Relaxed structures: SiC

A uniaxial stress strained SiC along [1-100]. Positive strain is tensile. The atoms and the rest of the lattice relaxed, so that the only stress is the imposed one.

SiC (R3m), +1.2% uniaxial strain along [1-100], relaxed in r2SCAN:
{"group": "Cm", "cell": {"a": 5.397, "b": 3.072, "c": 17.697, "beta": 95.8}, "sites": [["C", "2a", 0.0868, 0.5, 0.7495], ["C", "2a", 0.1548, 0, 0.4641], ["C", "2a", 0.2225, 0.5, 0.1781], ["C", "2a", 0.344, 0, 0.0355], ["C", "2a", 0.3708, 0.5, 0.6069], ["C", "2a", 0.4388, 0, 0.3215], ["C", "2a", 0.4655, 0.5, 0.8928], ["Si", "2a", 0.0001, 0, 0.0001], ["Si", "2a", 0.1214, 0.5, 0.8571], ["Si", "2a", 0.1913, 0, 0.5714], ["Si", "2a", 0.2592, 0.5, 0.2857], ["Si", "2a", 0.3786, 0, 0.1428], ["Si", "2a", 0.4073, 0.5, 0.7142], ["Si", "2a", 0.4753, 0, 0.4287]]}

SiC (R3m), +2.4% uniaxial strain along [1-100], relaxed in r2SCAN:
{"group": "Cm", "cell": {"a": 5.46, "b": 3.065, "c": 17.682, "beta": 95.84}, "sites": [["C", "2a", 0.09, 0.5, 0.7494], ["C", "2a", 0.1548, 0, 0.4641], ["C", "2a", 0.2193, 0.5, 0.1781], ["C", "2a", 0.343, 0, 0.0355], ["C", "2a", 0.3724, 0.5, 0.6068], ["C", "2a", 0.4372, 0, 0.3214], ["C", "2a", 0.4665, 0.5, 0.8928], ["Si", "2a", 0, 0, 0.0002], ["Si", "2a", 0.1235, 0.5, 0.8572], ["Si", "2a", 0.192, 0, 0.5715], ["Si", "2a", 0.2568, 0.5, 0.2858], ["Si", "2a", 0.3765, 0, 0.1429], ["Si", "2a", 0.4096, 0.5, 0.7142], ["Si", "2a", 0.4745, 0, 0.4288]]}

SiC (R3m), +3.6% uniaxial strain along [1-100], relaxed in r2SCAN:
{"group": "Cm", "cell": {"a": 5.524, "b": 3.06, "c": 17.666, "beta": 95.89}, "sites": [["C", "2a", 0.0928, 0.5, 0.7494], ["C", "2a", 0.1549, 0, 0.464], ["C", "2a", 0.2165, 0.5, 0.178], ["C", "2a", 0.342, 0, 0.0354], ["C", "2a", 0.3737, 0.5, 0.6068], ["C", "2a", 0.4359, 0, 0.3214], ["C", "2a", 0.4675, 0.5, 0.8927], ["Si", "2a", 0.1253, 0.5, 0.8572], ["Si", "2a", 0.1927, 0, 0.5716], ["Si", "2a", 0.2548, 0.5, 0.2859], ["Si", "2a", 0.3747, 0, 0.1429], ["Si", "2a", 0.4116, 0.5, 0.7143], ["Si", "2a", 0.4739, 0, 0.4289], ["Si", "2a", 0.5, 0.5, 0.0002]]}

SiC (R3m), +3.6% uniaxial strain along [1-100], other dimensions held, relaxed in r2SCAN:
{"group": "Cm", "cell": {"a": 5.524, "b": 3.079, "c": 17.718, "beta": 95.97}, "sites": [["C", "2a", 0.0913, 0.5, 0.7494], ["C", "2a", 0.1548, 0, 0.464], ["C", "2a", 0.2181, 0.5, 0.178], ["C", "2a", 0.3426, 0, 0.0354], ["C", "2a", 0.373, 0.5, 0.6068], ["C", "2a", 0.4366, 0, 0.3214], ["C", "2a", 0.467, 0.5, 0.8927], ["Si", "2a", 0.1242, 0.5, 0.8572], ["Si", "2a", 0.1924, 0, 0.5716], ["Si", "2a", 0.2559, 0.5, 0.2859], ["Si", "2a", 0.3756, 0, 0.1429], ["Si", "2a", 0.4106, 0.5, 0.7143], ["Si", "2a", 0.4743, 0, 0.4289], ["Si", "2a", 0.4999, 0.5, 0.0002]]}
